Relaxed structures: Hf3Ti4C2N5

The amount of O in Hf3Ti4C2N5 was varied, by putting it in place of one N atom (site 2 of 5) in cells of 42 and 14 atoms. In each cell the atoms and the lattice relaxed.

Hf3Ti4C2N5 (R3m), relaxed in r2SCAN+D3(BJ)-ATM:
{"group": "R3m", "cell": {"a": 3.113, "c": 53.007}, "sites": [["C", "3a", 0, 0, 0.7841], ["C", "3a", 0, 0, 0.931], ["Hf", "3a", 0, 0, 0.0018], ["Hf", "3a", 0, 0, 0.5729], ["Hf", "3a", 0, 0, 0.8545], ["N", "3a", 0, 0, 0.0713], ["N", "3a", 0, 0, 0.2126], ["N", "3a", 0, 0, 0.3596], ["N", "3a", 0, 0, 0.4974], ["N", "3a", 0, 0, 0.6444], ["Ti", "3a", 0, 0, 0.1397], ["Ti", "3a", 0, 0, 0.2864], ["Ti", "3a", 0, 0, 0.4283], ["Ti", "3a", 0, 0, 0.7161]]}

Hf3Ti4C2N5 (R3m), relaxed in HSE06:
{"group": "R3m", "cell": {"a": 3.107, "c": 52.921}, "sites": [["C", "3a", 0, 0, 0.0688], ["C", "3a", 0, 0, 0.216], ["Hf", "3a", 0, 0, 0.1456], ["Hf", "3a", 0, 0, 0.4272], ["Hf", "3a", 0, 0, 0.998], ["N", "3a", 0, 0, 0.3558], ["N", "3a", 0, 0, 0.5029], ["N", "3a", 0, 0, 0.64], ["N", "3a", 0, 0, 0.7874], ["N", "3a", 0, 0, 0.9286], ["Ti", "3a", 0, 0, 0.2839], ["Ti", "3a", 0, 0, 0.5717], ["Ti", "3a", 0, 0, 0.7136], ["Ti", "3a", 0, 0, 0.8604]]}

Hf3Ti4C2N5 (R3m), relaxed in HSE12:
{"group": "R3m", "cell": {"a": 3.103, "c": 52.854}, "sites": [["C", "3a", 0, 0, 0.0687], ["C", "3a", 0, 0, 0.2161], ["Hf", "3a", 0, 0, 0.1456], ["Hf", "3a", 0, 0, 0.4272], ["Hf", "3a", 0, 0, 0.998], ["N", "3a", 0, 0, 0.3558], ["N", "3a", 0, 0, 0.503], ["N", "3a", 0, 0, 0.64], ["N", "3a", 0, 0, 0.7875], ["N", "3a", 0, 0, 0.9286], ["Ti", "3a", 0, 0, 0.284], ["Ti", "3a", 0, 0, 0.5717], ["Ti", "3a", 0, 0, 0.7136], ["Ti", "3a", 0, 0, 0.8604]]}

O substituting for N (site 2 of 5) in Hf3Ti4C2N5 (R3m), 6.67% O, relaxed in r2SCAN:
42
Lattice="0.0009 5.4099 0 4.6856 -2.7042 0 -1.5622 -0.902 -17.7148" pbc="T T T"
N 3.123 -1.81 -16.528
N 1.568 0.905 -16.528
N -0.006 3.61 -16.528
Ti -0.006 -0.004 -15.21
Ti 3.124 0.008 -15.208
Ti 1.569 2.702 -15.208
C 1.562 -0.902 -14.043
C 0 1.804 -14.043
C 3.124 1.804 -14.039
Hf 3.125 -1.805 -12.73
Hf 1.562 0.902 -12.73
Hf 0 3.608 -12.73
N 0 0 -11.304
N 3.124 0 -11.297
N 1.562 2.705 -11.297
Hf 1.557 -0.898 -9.985
Hf 0.001 1.797 -9.985
Hf 3.13 1.807 -9.985
N 3.125 -1.804 -8.733
N 1.562 0.902 -8.733
N 0 3.608 -8.733
Ti 3.123 0.002 -7.467
Ti 1.563 2.704 -7.467
Ti 0 0 -7.396
C 1.552 -0.896 -6.236
C 0 1.792 -6.236
C 3.134 1.809 -6.235
Ti 3.042 -1.756 -5.088
Ti 1.645 0.95 -5.087
Ti 0 3.512 -5.088
N 3.124 0 -3.814
N 1.562 2.705 -3.814
O 0 0 -3.712
Ti 1.661 -0.959 -2.593
Ti 3.025 1.747 -2.591
Ti 0 1.918 -2.593
N 3.117 -1.799 -1.397
N 1.568 0.905 -1.398
N 0.001 3.599 -1.397
Hf 0 0 -0.142
Hf 3.123 0 -0.057
Hf 1.562 2.704 -0.057

O substituting for N (site 2 of 5) in Hf3Ti4C2N5 (R3m), 6.67% O, relaxed in PBEsol:
42
Lattice="0.001 5.3713 -0.0003 4.6522 -2.6847 -0.0003 -1.5494 -0.8946 -17.5972" pbc="T T T"
N 3.102 -1.796 -16.402
N 1.558 0.9 -16.403
N -0.004 3.585 -16.402
Ti -0.003 -0.002 -15.126
Ti 3.104 0.006 -15.124
Ti 1.557 2.685 -15.124
C 1.552 -0.894 -13.957
C 0.002 1.791 -13.957
C 3.103 1.792 -13.955
Hf 3.104 -1.791 -12.638
Hf 1.552 0.896 -12.638
Hf 0.001 3.583 -12.638
N 0.002 0.001 -11.238
N 3.103 0.001 -11.231
N 1.553 2.687 -11.231
Hf 1.547 -0.891 -9.917
Hf 0.002 1.785 -9.917
Hf 3.109 1.795 -9.918
N 3.103 -1.79 -8.649
N 1.552 0.896 -8.648
N 0.001 3.582 -8.649
Ti 0 0 -7.357
Ti 3.102 0.003 -7.417
Ti 1.553 2.685 -7.417
C 1.543 -0.89 -6.191
C 0.001 1.781 -6.191
C 3.111 1.796 -6.191
Ti 3.029 -1.748 -5.043
Ti 1.625 0.938 -5.042
Ti 0 3.497 -5.043
N 3.102 0 -3.791
N 1.552 2.686 -3.791
O 0.001 0.001 -3.706
Ti 1.646 -0.949 -2.579
Ti 3.008 1.736 -2.576
Ti 0.001 1.9 -2.579
N 3.1 -1.789 -1.405
N 1.551 0.896 -1.406
N 0.001 3.58 -1.405
Hf 0 0 -0.133
Hf 3.101 0 -0.065
Hf 1.551 2.685 -0.065

O substituting for N (site 2 of 5) in Hf3Ti4C2N5 (R3m), 6.67% O, relaxed in r2SCAN+D3(BJ)-ATM:
42
Lattice="0.0008 5.3974 -0.0001 4.6746 -2.698 -0.0001 -1.5581 -0.8996 -17.6741" pbc="T T T"
N 3.116 -1.806 -16.488
N 1.565 0.903 -16.488
N -0.006 3.602 -16.488
Ti -0.006 -0.003 -15.178
Ti 3.117 0.008 -15.176
Ti 1.565 2.696 -15.176
C 1.559 -0.899 -14.012
C 0 1.8 -14.012
C 3.117 1.8 -14.009
Hf 3.118 -1.8 -12.7
Hf 1.559 0.9 -12.7
Hf 0 3.6 -12.7
N 0.001 0 -11.279
N 3.117 0.001 -11.272
N 1.559 2.699 -11.272
Hf 1.554 -0.896 -9.961
Hf 0.001 1.793 -9.961
Hf 3.123 1.803 -9.961
N 3.118 -1.799 -8.708
N 1.558 0.9 -8.708
N 0 3.6 -8.708
Ti 0 0 -7.379
Ti 3.116 0.002 -7.448
Ti 1.56 2.698 -7.448
C 1.549 -0.894 -6.22
C 0.001 1.789 -6.22
C 3.126 1.805 -6.22
Ti 3.038 -1.753 -5.074
Ti 1.638 0.946 -5.073
Ti 0 3.507 -5.074
N 3.117 0 -3.805
N 1.558 2.699 -3.805
O 0 0 -3.708
Ti 1.656 -0.956 -2.588
Ti 3.02 1.743 -2.586
Ti 0 1.912 -2.588
N 3.111 -1.795 -1.397
N 1.563 0.903 -1.398
N 0.001 3.592 -1.397
Hf 0 0 -0.141
Hf 3.116 0 -0.06
Hf 1.558 2.698 -0.06

O substituting for N (site 2 of 5) in Hf3Ti4C2N5 (R3m), 6.67% O, relaxed in HSE06:
42
Lattice="0.0008 5.3908 0.0006 4.6689 -2.6947 0.0006 -1.5598 -0.9006 -17.6537" pbc="T T T"
N 3.109 -1.808 -16.465
N 1.562 0.902 -16.465
N -0.011 3.597 -16.465
Ti -0.012 -0.007 -15.158
Ti 3.109 0.011 -15.154
Ti 1.564 2.687 -15.154
C 1.554 -0.9 -14.009
C -0.002 1.796 -14.009
C 3.11 1.796 -14.003
Hf 3.111 -1.801 -12.685
Hf 1.554 0.897 -12.685
Hf -0.004 3.595 -12.685
N -0.002 -0.001 -11.264
N 3.111 -0.001 -11.254
N 1.554 2.695 -11.254
Hf 1.548 -0.894 -9.942
Hf 0 1.788 -9.942
Hf 3.118 1.8 -9.942
N 3.112 -1.798 -8.679
N 1.555 0.898 -8.679
N -0.002 3.594 -8.679
Ti -0.001 0 -7.363
Ti 3.108 0.004 -7.446
Ti 1.558 2.69 -7.446
C 1.544 -0.892 -6.208
C 0 1.783 -6.208
C 3.123 1.803 -6.207
Ti 3.017 -1.743 -5.071
Ti 1.652 0.954 -5.065
Ti -0.001 3.484 -5.071
N 3.112 -0.001 -3.817
N 1.555 2.695 -3.817
O -0.001 -0.001 -3.683
Ti 1.665 -0.964 -2.591
Ti 3.005 1.735 -2.589
Ti -0.003 1.924 -2.591
N 3.097 -1.787 -1.403
N 1.573 0.908 -1.405
N 0.001 3.575 -1.403
Hf 0 0 -0.166
Hf 3.112 0.001 -0.052
Hf 1.557 2.695 -0.052

O substituting for N (site 2 of 5) in Hf3Ti4C2N5 (R3m), 6.67% O, relaxed in HSE12:
42
Lattice="0.0004 5.3863 0.0008 4.6649 -2.6928 0.0008 -1.5596 -0.9004 -17.6304" pbc="T T T"
N 3.106 -1.81 -16.447
N 1.561 0.901 -16.445
N -0.015 3.594 -16.447
Ti -0.016 -0.009 -15.135
Ti 3.104 0.015 -15.131
Ti 1.565 2.681 -15.131
C 1.552 -0.9 -13.993
C -0.003 1.794 -13.993
C 3.106 1.793 -13.985
Hf 3.107 -1.801 -12.67
Hf 1.553 0.897 -12.67
Hf -0.006 3.592 -12.67
N -0.003 -0.002 -11.248
N 3.107 -0.002 -11.236
N 1.552 2.692 -11.236
Hf 1.546 -0.893 -9.926
Hf 0 1.785 -9.926
Hf 3.115 1.798 -9.925
N 3.109 -1.798 -8.666
N 1.552 0.896 -8.664
N -0.003 3.592 -8.666
Ti 3.102 0.007 -7.441
Ti 1.557 2.683 -7.441
Ti 0 0 -7.35
C 1.541 -0.89 -6.198
C -0.001 1.779 -6.198
C 3.121 1.802 -6.196
Ti 3.005 -1.737 -5.065
Ti 1.66 0.959 -5.055
Ti -0.002 3.472 -5.065
N 3.109 -0.002 -3.82
N 1.553 2.693 -3.82
O -0.001 -0.001 -3.664
Ti 1.665 -0.967 -2.59
Ti 3 1.732 -2.59
Ti -0.005 1.926 -2.59
N 3.087 -1.781 -1.398
N 1.579 0.912 -1.401
N 0.001 3.564 -1.398
Hf 0 0 -0.181
Hf 3.11 0.002 -0.046
Hf 1.556 2.693 -0.046

O substituting for N (site 2 of 5) in Hf3Ti4C2N5 (R3m), 20% O, relaxed in r2SCAN:
14
Lattice="3.1284 0 0 -1.5642 -2.7093 0 0 1.8062 -17.7142" pbc="T T T"
N 1.564 0.903 -16.511
Ti 0 0 -15.204
C 1.564 -0.903 -14.038
Hf 1.564 0.903 -12.727
N 0 0 -11.292
Hf 1.564 -0.903 -9.981
N 0 -1.806 -8.753
Ti 0 0 -7.441
C 1.564 -0.903 -6.237
Ti 0 -1.806 -5.165
O 0 0 -3.788
Ti 1.564 -0.903 -2.502
N 0 -1.806 -1.405
Hf 0 0 -0.098

O substituting for N (site 2 of 5) in Hf3Ti4C2N5 (R3m), 20% O, relaxed in PBEsol:
14
Lattice="3.1069 0 0 -1.5535 -2.6907 0 0 1.7938 -17.5859" pbc="T T T"
N 1.553 0.897 -16.381
Ti 0 0 -15.109
C 1.553 -0.897 -13.944
Hf 1.553 0.897 -12.626
N 0 0 -11.219
Hf 1.553 -0.897 -9.904
N 0 -1.794 -8.659
Ti 0 0 -7.392
C 1.553 -0.897 -6.188
Ti 0 -1.794 -5.11
O 0 0 -3.77
Ti 1.553 -0.897 -2.495
N 0 -1.794 -1.411
Hf 0 0 -0.099

O substituting for N (site 2 of 5) in Hf3Ti4C2N5 (R3m), 20% O, relaxed in r2SCAN+D3(BJ)-ATM:
14
Lattice="3.1212 0 0 -1.5606 -2.7031 0 0 1.802 -17.6705" pbc="T T T"
N 1.561 0.901 -16.47
Ti 0 0 -15.169
C 1.561 -0.901 -14.005
Hf 1.561 0.901 -12.695
N 0 0 -11.265
Hf 1.561 -0.901 -9.955
N 0 -1.802 -8.725
Ti 0 0 -7.421
C 1.561 -0.901 -6.22
Ti 0 -1.802 -5.147
O 0 0 -3.781
Ti 1.561 -0.901 -2.5
N 0 -1.802 -1.405
Hf 0 0 -0.1

O substituting for N (site 2 of 5) in Hf3Ti4C2N5 (R3m), 20% O, relaxed in HSE06:
14
Lattice="3.1179 0 0 -1.5589 -2.7002 0 0 1.8001 -17.6517" pbc="T T T"
N 1.559 0.9 -16.439
Ti 0 0 -15.152
C 1.559 -0.9 -14.001
Hf 1.559 0.9 -12.677
N 0 0 -11.249
Hf 1.559 -0.9 -9.931
N 0 -1.8 -8.708
Ti 0 0 -7.414
C 1.559 -0.9 -6.216
Ti 0 -1.8 -5.166
O 0 0 -3.772
Ti 1.559 -0.9 -2.482
N 0 -1.8 -1.419
Hf 0 0 -0.109

O substituting for N (site 2 of 5) in Hf3Ti4C2N5 (R3m), 20% O, relaxed in HSE12:
14
Lattice="3.1143 0 0 -1.5571 -2.697 0 0 1.798 -17.6267" pbc="T T T"
N 1.557 0.899 -16.416
Ti 0 0 -15.129
C 1.557 -0.899 -13.984
Hf 1.557 0.899 -12.66
N 0 0 -11.23
Hf 1.557 -0.899 -9.914
N 0 -1.798 -8.696
Ti 0 0 -7.399
C 1.557 -0.899 -6.205
Ti 0 -1.798 -5.161
O 0 0 -3.767
Ti 1.557 -0.899 -2.476
N 0 -1.798 -1.422
Hf 0 0 -0.115
